Relaxed structures: W4ReMo3Sn4

Biaxial strain was applied to W4ReMo3Sn4 in the (100) plane. Positive strain is tensile. Indices refer to the conventional cell of the ordered crystal (Amm2). On the tetragonal axes of the simpler crystal in which Re and Mo aren't told apart, (100) is of the type {110}. The atoms and the rest of the lattice relaxed, so that the only stress is the imposed one.

W4ReMo3Sn4 (Amm2), relaxed in HSE06:
{"group": "Amm2", "cell": {"a": 4.482, "b": 4.482, "c": 21.883}, "sites": [["Mo", "2a", 0, 0, 0.6464], ["Mo", "2b", 0.5, 0, 0.1464], ["Mo", "2b", 0.5, 0, 0.8548], ["Re", "2a", 0, 0, 0.3525], ["Sn", "2a", 0, 0, 0.0646], ["Sn", "2a", 0, 0, 0.9349], ["Sn", "2b", 0.5, 0, 0.435], ["Sn", "2b", 0.5, 0, 0.5648], ["W", "2a", 0, 0, 0.2124], ["W", "2a", 0, 0, 0.7878], ["W", "2b", 0.5, 0, 0.2878], ["W", "2b", 0.5, 0, 0.7127]]}

W4ReMo3Sn4 (Amm2), -1.5% biaxial strain in the (100) plane, relaxed in r2SCAN:
{"group": "Amm2", "cell": {"a": 4.541, "b": 4.431, "c": 21.662}, "sites": [["Mo", "2a", 0, 0, 0.3542], ["Mo", "2b", 0.5, 0, 0.1445], ["Mo", "2b", 0.5, 0, 0.8541], ["Re", "2a", 0, 0, 0.6467], ["Sn", "2a", 0, 0, 0.0649], ["Sn", "2a", 0, 0, 0.9359], ["Sn", "2b", 0.5, 0, 0.4355], ["Sn", "2b", 0.5, 0, 0.5646], ["W", "2a", 0, 0, 0.2125], ["W", "2a", 0, 0, 0.7875], ["W", "2b", 0.5, 0, 0.2871], ["W", "2b", 0.5, 0, 0.7124]]}

W4ReMo3Sn4 (Amm2), -1.5% biaxial strain in the (100) plane, relaxed in PBEsol:
{"group": "Amm2", "cell": {"a": 4.516, "b": 4.404, "c": 21.598}, "sites": [["Mo", "2a", 0, 0, 0.3539], ["Mo", "2b", 0.5, 0, 0.1448], ["Mo", "2b", 0.5, 0, 0.8539], ["Re", "2a", 0, 0, 0.6468], ["Sn", "2a", 0, 0, 0.0647], ["Sn", "2a", 0, 0, 0.936], ["Sn", "2b", 0.5, 0, 0.4357], ["Sn", "2b", 0.5, 0, 0.5644], ["W", "2a", 0, 0, 0.2128], ["W", "2a", 0, 0, 0.7874], ["W", "2b", 0.5, 0, 0.2871], ["W", "2b", 0.5, 0, 0.7127]]}

W4ReMo3Sn4 (Amm2), -1.5% biaxial strain in the (100) plane, relaxed in HSE06:
{"group": "Amm2", "cell": {"a": 4.523, "b": 4.415, "c": 21.556}, "sites": [["Mo", "2a", 0, 0, 0.3545], ["Mo", "2b", 0.5, 0, 0.1445], ["Mo", "2b", 0.5, 0, 0.8544], ["Re", "2a", 0, 0, 0.6466], ["Sn", "2a", 0, 0, 0.0647], ["Sn", "2a", 0, 0, 0.9359], ["Sn", "2b", 0.5, 0, 0.4356], ["Sn", "2b", 0.5, 0, 0.5644], ["W", "2a", 0, 0, 0.2121], ["W", "2a", 0, 0, 0.7878], ["W", "2b", 0.5, 0, 0.2875], ["W", "2b", 0.5, 0, 0.712]]}

W4ReMo3Sn4 (Amm2), -0.75% biaxial strain in the (100) plane, relaxed in r2SCAN:
{"group": "Amm2", "cell": {"a": 4.52, "b": 4.465, "c": 21.827}, "sites": [["Mo", "2a", 0, 0, 0.3538], ["Mo", "2b", 0.5, 0, 0.1449], ["Mo", "2b", 0.5, 0, 0.8537], ["Re", "2a", 0, 0, 0.6472], ["Sn", "2a", 0, 0, 0.0651], ["Sn", "2a", 0, 0, 0.9357], ["Sn", "2b", 0.5, 0, 0.4354], ["Sn", "2b", 0.5, 0, 0.5649], ["W", "2a", 0, 0, 0.2125], ["W", "2a", 0, 0, 0.7873], ["W", "2b", 0.5, 0, 0.287], ["W", "2b", 0.5, 0, 0.7125]]}

W4ReMo3Sn4 (Amm2), -0.75% biaxial strain in the (100) plane, relaxed in PBEsol:
{"group": "Amm2", "cell": {"a": 4.494, "b": 4.438, "c": 21.762}, "sites": [["Mo", "2a", 0, 0, 0.3535], ["Mo", "2b", 0.5, 0, 0.1451], ["Mo", "2b", 0.5, 0, 0.8535], ["Re", "2a", 0, 0, 0.6473], ["Sn", "2a", 0, 0, 0.0649], ["Sn", "2a", 0, 0, 0.9357], ["Sn", "2b", 0.5, 0, 0.4355], ["Sn", "2b", 0.5, 0, 0.5647], ["W", "2a", 0, 0, 0.2129], ["W", "2a", 0, 0, 0.7872], ["W", "2b", 0.5, 0, 0.2869], ["W", "2b", 0.5, 0, 0.7128]]}

W4ReMo3Sn4 (Amm2), -0.75% biaxial strain in the (100) plane, relaxed in HSE06:
{"group": "Amm2", "cell": {"a": 4.502, "b": 4.449, "c": 21.72}, "sites": [["Mo", "2a", 0, 0, 0.3541], ["Mo", "2b", 0.5, 0, 0.1448], ["Mo", "2b", 0.5, 0, 0.854], ["Re", "2a", 0, 0, 0.647], ["Sn", "2a", 0, 0, 0.0649], ["Sn", "2a", 0, 0, 0.9357], ["Sn", "2b", 0.5, 0, 0.4354], ["Sn", "2b", 0.5, 0, 0.5647], ["W", "2a", 0, 0, 0.2122], ["W", "2a", 0, 0, 0.7877], ["W", "2b", 0.5, 0, 0.2874], ["W", "2b", 0.5, 0, 0.7121]]}

W4ReMo3Sn4 (Amm2), +0.75% biaxial strain in the (100) plane, relaxed in r2SCAN:
{"group": "Amm2", "cell": {"a": 4.478, "b": 4.533, "c": 22.157}, "sites": [["Mo", "2a", 0, 0, 0.6472], ["Mo", "2b", 0.5, 0, 0.1471], ["Mo", "2b", 0.5, 0, 0.8543], ["Re", "2a", 0, 0, 0.3517], ["Sn", "2a", 0, 0, 0.0649], ["Sn", "2a", 0, 0, 0.9344], ["Sn", "2b", 0.5, 0, 0.4344], ["Sn", "2b", 0.5, 0, 0.5651], ["W", "2a", 0, 0, 0.213], ["W", "2a", 0, 0, 0.7873], ["W", "2b", 0.5, 0, 0.2873], ["W", "2b", 0.5, 0, 0.7133]]}

W4ReMo3Sn4 (Amm2), +0.75% biaxial strain in the (100) plane, relaxed in PBEsol:
{"group": "Amm2", "cell": {"a": 4.45, "b": 4.505, "c": 22.091}, "sites": [["Mo", "2a", 0, 0, 0.6475], ["Mo", "2b", 0.5, 0, 0.1475], ["Mo", "2b", 0.5, 0, 0.854], ["Re", "2a", 0, 0, 0.3516], ["Sn", "2a", 0, 0, 0.0648], ["Sn", "2a", 0, 0, 0.9346], ["Sn", "2b", 0.5, 0, 0.4346], ["Sn", "2b", 0.5, 0, 0.5649], ["W", "2a", 0, 0, 0.2131], ["W", "2a", 0, 0, 0.787], ["W", "2b", 0.5, 0, 0.287], ["W", "2b", 0.5, 0, 0.7134]]}

W4ReMo3Sn4 (Amm2), +0.75% biaxial strain in the (100) plane, relaxed in HSE06:
{"group": "Amm2", "cell": {"a": 4.462, "b": 4.516, "c": 22.048}, "sites": [["Mo", "2a", 0, 0, 0.6468], ["Mo", "2b", 0.5, 0, 0.1468], ["Mo", "2b", 0.5, 0, 0.8544], ["Re", "2a", 0, 0, 0.3519], ["Sn", "2a", 0, 0, 0.0648], ["Sn", "2a", 0, 0, 0.9347], ["Sn", "2b", 0.5, 0, 0.4347], ["Sn", "2b", 0.5, 0, 0.5651], ["W", "2a", 0, 0, 0.2126], ["W", "2a", 0, 0, 0.7877], ["W", "2b", 0.5, 0, 0.2877], ["W", "2b", 0.5, 0, 0.7129]]}

W4ReMo3Sn4 (Amm2), +1.5% biaxial strain in the (100) plane, relaxed in r2SCAN:
{"group": "Amm2", "cell": {"a": 4.456, "b": 4.566, "c": 22.322}, "sites": [["Mo", "2a", 0, 0, 0.6477], ["Mo", "2b", 0.5, 0, 0.1476], ["Mo", "2b", 0.5, 0, 0.8539], ["Re", "2a", 0, 0, 0.3511], ["Sn", "2a", 0, 0, 0.0652], ["Sn", "2a", 0, 0, 0.9341], ["Sn", "2b", 0.5, 0, 0.434], ["Sn", "2b", 0.5, 0, 0.5653], ["W", "2a", 0, 0, 0.2131], ["W", "2a", 0, 0, 0.7872], ["W", "2b", 0.5, 0, 0.2872], ["W", "2b", 0.5, 0, 0.7134]]}

W4ReMo3Sn4 (Amm2), +1.5% biaxial strain in the (100) plane, relaxed in PBEsol:
{"group": "Amm2", "cell": {"a": 4.428, "b": 4.538, "c": 22.256}, "sites": [["Mo", "2a", 0, 0, 0.648], ["Mo", "2b", 0.5, 0, 0.148], ["Mo", "2b", 0.5, 0, 0.8536], ["Re", "2a", 0, 0, 0.351], ["Sn", "2a", 0, 0, 0.0651], ["Sn", "2a", 0, 0, 0.9344], ["Sn", "2b", 0.5, 0, 0.4342], ["Sn", "2b", 0.5, 0, 0.5652], ["W", "2a", 0, 0, 0.2133], ["W", "2a", 0, 0, 0.7869], ["W", "2b", 0.5, 0, 0.2868], ["W", "2b", 0.5, 0, 0.7135]]}

W4ReMo3Sn4 (Amm2), +1.5% biaxial strain in the (100) plane, relaxed in HSE06:
{"group": "Amm2", "cell": {"a": 4.442, "b": 4.549, "c": 22.213}, "sites": [["Mo", "2a", 0, 0, 0.6473], ["Mo", "2b", 0.5, 0, 0.1473], ["Mo", "2b", 0.5, 0, 0.854], ["Re", "2a", 0, 0, 0.3514], ["Sn", "2a", 0, 0, 0.0651], ["Sn", "2a", 0, 0, 0.9344], ["Sn", "2b", 0.5, 0, 0.4343], ["Sn", "2b", 0.5, 0, 0.5653], ["W", "2a", 0, 0, 0.2127], ["W", "2a", 0, 0, 0.7876], ["W", "2b", 0.5, 0, 0.2875], ["W", "2b", 0.5, 0, 0.713]]}

W4ReMo3Sn4 (Amm2), +1.5% biaxial strain in the (100) plane, other dimensions held, relaxed in r2SCAN:
{"group": "Amm2", "cell": {"a": 4.499, "b": 4.566, "c": 22.322}, "sites": [["Mo", "2a", 0, 0, 0.6479], ["Mo", "2b", 0.5, 0, 0.1479], ["Mo", "2b", 0.5, 0, 0.8537], ["Re", "2a", 0, 0, 0.3508], ["Sn", "2a", 0, 0, 0.0655], ["Sn", "2a", 0, 0, 0.9338], ["Sn", "2b", 0.5, 0, 0.4337], ["Sn", "2b", 0.5, 0, 0.5657], ["W", "2a", 0, 0, 0.2131], ["W", "2a", 0, 0, 0.7872], ["W", "2b", 0.5, 0, 0.2872], ["W", "2b", 0.5, 0, 0.7135]]}

W4ReMo3Sn4 (Amm2), +1.5% biaxial strain in the (100) plane, other dimensions held, relaxed in PBEsol:
{"group": "Amm2", "cell": {"a": 4.471, "b": 4.538, "c": 22.256}, "sites": [["Mo", "2a", 0, 0, 0.6483], ["Mo", "2b", 0.5, 0, 0.1483], ["Mo", "2b", 0.5, 0, 0.8532], ["Re", "2a", 0, 0, 0.3506], ["Sn", "2a", 0, 0, 0.0655], ["Sn", "2a", 0, 0, 0.9339], ["Sn", "2b", 0.5, 0, 0.4339], ["Sn", "2b", 0.5, 0, 0.5657], ["W", "2a", 0, 0, 0.2133], ["W", "2a", 0, 0, 0.7869], ["W", "2b", 0.5, 0, 0.2868], ["W", "2b", 0.5, 0, 0.7136]]}

W4ReMo3Sn4 (Amm2), +1.5% biaxial strain in the (100) plane, other dimensions held, relaxed in HSE06:
{"group": "Amm2", "cell": {"a": 4.482, "b": 4.549, "c": 22.213}, "sites": [["Mo", "2a", 0, 0, 0.6475], ["Mo", "2b", 0.5, 0, 0.1475], ["Mo", "2b", 0.5, 0, 0.8538], ["Re", "2a", 0, 0, 0.3511], ["Sn", "2a", 0, 0, 0.0654], ["Sn", "2a", 0, 0, 0.9341], ["Sn", "2b", 0.5, 0, 0.4341], ["Sn", "2b", 0.5, 0, 0.5657], ["W", "2a", 0, 0, 0.2127], ["W", "2a", 0, 0, 0.7876], ["W", "2b", 0.5, 0, 0.2875], ["W", "2b", 0.5, 0, 0.713]]}
